Relaxed structures: SnZnTe2

Superlattices of SnZnTe2 and SnCdTe2 were built with (0001) interfaces. Each has n planes of Zn and then n of Cd, and n was varied. Indices refer to the conventional cell of the ordered crystal (P63mc). Each stands free: its atoms and lattice relaxed, so the two kinds of layer share one in-plane lattice. The two pure crystals are given unstrained, in the same structure.

SnZnTe2 (P63mc), relaxed in LDA (VASP):
{"group": "P6_3mc", "cell": {"a": 4.199, "c": 16.36}, "sites": [["Sn", "2b", "1/3", "2/3", 0.1808], ["Te", "2b", "1/3", "2/3", 0.5834], ["Te", "2b", "1/3", "2/3", 0.8925], ["Zn", "2b", "1/3", "2/3", 0.3433]]}

SnZnTe2 (P63mc), relaxed in optPBE-vdW (VASP):
{"group": "P6_3mc", "cell": {"a": 4.344, "c": 17.378}, "sites": [["Sn", "2b", "1/3", "2/3", 0.1805], ["Te", "2b", "1/3", "2/3", 0.5883], ["Te", "2b", "1/3", "2/3", 0.8881], ["Zn", "2b", "1/3", "2/3", 0.3432]]}

Sn2ZnCdTe4 (P3m1), 1 + 1 superlattice, relaxed in rev-vdW-DF2 (Quantum ESPRESSO) (doubtful: two programs disagree under rev-vdW-DF2):
{"group": "P3m1", "cell": {"a": 4.353, "c": 17.024}, "sites": [["Cd", "1b", "1/3", "2/3", 0.3406], ["Sn", "1b", "1/3", "2/3", 0.1704], ["Sn", "1c", "2/3", "1/3", 0.682], ["Te", "1b", "1/3", "2/3", 0.5902], ["Te", "1b", "1/3", "2/3", 0.8886], ["Te", "1c", "2/3", "1/3", 0.0783], ["Te", "1c", "2/3", "1/3", 0.4063], ["Zn", "1c", "2/3", "1/3", 0.8436]]}

Sn2ZnCdTe4 (P3m1), 1 + 1 superlattice, relaxed in LDA (VASP):
{"group": "P3m1", "cell": {"a": 4.268, "c": 16.515}, "sites": [["Cd", "1b", "1/3", "2/3", 0.3401], ["Sn", "1b", "1/3", "2/3", 0.1709], ["Sn", "1c", "2/3", "1/3", 0.6827], ["Te", "1b", "1/3", "2/3", 0.5884], ["Te", "1b", "1/3", "2/3", 0.8899], ["Te", "1c", "2/3", "1/3", 0.0766], ["Te", "1c", "2/3", "1/3", 0.4077], ["Zn", "1c", "2/3", "1/3", 0.8439]]}

Sn2ZnCdTe4 (P3m1), 1 + 1 superlattice, relaxed in optPBE-vdW (VASP):
{"group": "P3m1", "cell": {"a": 4.427, "c": 17.488}, "sites": [["Cd", "1b", "1/3", "2/3", 0.3412], ["Sn", "1b", "1/3", "2/3", 0.1708], ["Sn", "1c", "2/3", "1/3", 0.682], ["Te", "1b", "1/3", "2/3", 0.593], ["Te", "1b", "1/3", "2/3", 0.8855], ["Te", "1c", "2/3", "1/3", 0.0815], ["Te", "1c", "2/3", "1/3", 0.402], ["Zn", "1c", "2/3", "1/3", 0.844]]}

Sn2ZnCdTe4 (P3m1), 2 + 2 superlattice, relaxed in r2SCAN+rVV10 (VASP) (doubtful: two programs disagree under rev-vdW-DF2):
{"group": "P3m1", "cell": {"a": 4.33, "c": 34.187}, "sites": [["Cd", "1b", "1/3", "2/3", 0.1672], ["Cd", "1c", "2/3", "1/3", 0.423], ["Sn", "1b", "1/3", "2/3", 0.0829], ["Sn", "1b", "1/3", "2/3", 0.5943], ["Sn", "1c", "2/3", "1/3", 0.3388], ["Sn", "1c", "2/3", "1/3", 0.8385], ["Te", "1b", "1/3", "2/3", 0.2934], ["Te", "1b", "1/3", "2/3", 0.4548], ["Te", "1b", "1/3", "2/3", 0.7933], ["Te", "1b", "1/3", "2/3", 0.9399], ["Te", "1c", "2/3", "1/3", 0.0375], ["Te", "1c", "2/3", "1/3", 0.199], ["Te", "1c", "2/3", "1/3", 0.5491], ["Te", "1c", "2/3", "1/3", 0.6957], ["Zn", "1b", "1/3", "2/3", 0.6742], ["Zn", "1c", "2/3", "1/3", 0.9185]]}

Sn2ZnCdTe4 (P3m1), 2 + 2 superlattice, relaxed in rev-vdW-DF2 (Quantum ESPRESSO) (doubtful: two programs disagree under rev-vdW-DF2):
{"group": "P3m1", "cell": {"a": 4.352, "c": 34.051}, "sites": [["Cd", "1b", "1/3", "2/3", 0.1674], ["Cd", "1c", "2/3", "1/3", 0.4231], ["Sn", "1b", "1/3", "2/3", 0.0824], ["Sn", "1b", "1/3", "2/3", 0.5939], ["Sn", "1c", "2/3", "1/3", 0.338], ["Sn", "1c", "2/3", "1/3", 0.8382], ["Te", "1b", "1/3", "2/3", 0.2919], ["Te", "1b", "1/3", "2/3", 0.456], ["Te", "1b", "1/3", "2/3", 0.7923], ["Te", "1b", "1/3", "2/3", 0.9415], ["Te", "1c", "2/3", "1/3", 0.0364], ["Te", "1c", "2/3", "1/3", 0.2004], ["Te", "1c", "2/3", "1/3", 0.5479], ["Te", "1c", "2/3", "1/3", 0.6971], ["Zn", "1b", "1/3", "2/3", 0.6746], ["Zn", "1c", "2/3", "1/3", 0.919]]}

Sn2ZnCdTe4 (P3m1), 2 + 2 superlattice, relaxed in LDA (VASP):
{"group": "P3m1", "cell": {"a": 4.265, "c": 33.051}, "sites": [["Cd", "1b", "1/3", "2/3", 0.1673], ["Cd", "1c", "2/3", "1/3", 0.4223], ["Sn", "1b", "1/3", "2/3", 0.0828], ["Sn", "1b", "1/3", "2/3", 0.5942], ["Sn", "1c", "2/3", "1/3", 0.3378], ["Sn", "1c", "2/3", "1/3", 0.8387], ["Te", "1b", "1/3", "2/3", 0.2906], ["Te", "1b", "1/3", "2/3", 0.4565], ["Te", "1b", "1/3", "2/3", 0.7916], ["Te", "1b", "1/3", "2/3", 0.9423], ["Te", "1c", "2/3", "1/3", 0.0357], ["Te", "1c", "2/3", "1/3", 0.2013], ["Te", "1c", "2/3", "1/3", 0.547], ["Te", "1c", "2/3", "1/3", 0.6978], ["Zn", "1b", "1/3", "2/3", 0.6748], ["Zn", "1c", "2/3", "1/3", 0.9193]]}

Sn2ZnCdTe4 (P3m1), 2 + 2 superlattice, relaxed in optPBE-vdW (VASP):
{"group": "P3m1", "cell": {"a": 4.427, "c": 34.974}, "sites": [["Cd", "1b", "1/3", "2/3", 0.1679], ["Cd", "1c", "2/3", "1/3", 0.4233], ["Sn", "1b", "1/3", "2/3", 0.0827], ["Sn", "1b", "1/3", "2/3", 0.5937], ["Sn", "1c", "2/3", "1/3", 0.3382], ["Sn", "1c", "2/3", "1/3", 0.8383], ["Te", "1b", "1/3", "2/3", 0.2935], ["Te", "1b", "1/3", "2/3", 0.4537], ["Te", "1b", "1/3", "2/3", 0.7937], ["Te", "1b", "1/3", "2/3", 0.94], ["Te", "1c", "2/3", "1/3", 0.0381], ["Te", "1c", "2/3", "1/3", 0.1983], ["Te", "1c", "2/3", "1/3", 0.5491], ["Te", "1c", "2/3", "1/3", 0.6954], ["Zn", "1b", "1/3", "2/3", 0.6747], ["Zn", "1c", "2/3", "1/3", 0.9193]]}

SnCdTe2 (P63mc), relaxed in r2SCAN+rVV10 (VASP) (doubtful: two programs disagree under rev-vdW-DF2):
{"group": "P6_3mc", "cell": {"a": 4.429, "c": 17.209}, "sites": [["Cd", "2b", "1/3", "2/3", 0.3414], ["Sn", "2b", "1/3", "2/3", 0.1733], ["Te", "2b", "1/3", "2/3", 0.5862], ["Te", "2b", "1/3", "2/3", 0.899]]}

SnCdTe2 (P63mc), relaxed in rev-vdW-DF2 (Quantum ESPRESSO) (doubtful: two programs disagree under rev-vdW-DF2):
{"group": "P6_3mc", "cell": {"a": 4.44, "c": 17.129}, "sites": [["Cd", "2b", "1/3", "2/3", 0.3418], ["Sn", "2b", "1/3", "2/3", 0.1723], ["Te", "2b", "1/3", "2/3", 0.5836], ["Te", "2b", "1/3", "2/3", 0.9023]]}

SnCdTe2 (P63mc), relaxed in LDA (VASP):
{"group": "P6_3mc", "cell": {"a": 4.359, "c": 16.634}, "sites": [["Cd", "2b", "1/3", "2/3", 0.3416], ["Sn", "2b", "1/3", "2/3", 0.1729], ["Te", "2b", "1/3", "2/3", 0.5821], ["Te", "2b", "1/3", "2/3", 0.9034]]}

SnCdTe2 (P63mc), relaxed in optPBE-vdW (VASP):
{"group": "P6_3mc", "cell": {"a": 4.528, "c": 17.598}, "sites": [["Cd", "2b", "1/3", "2/3", 0.3427], ["Sn", "2b", "1/3", "2/3", 0.1727], ["Te", "2b", "1/3", "2/3", 0.587], ["Te", "2b", "1/3", "2/3", 0.8976]]}
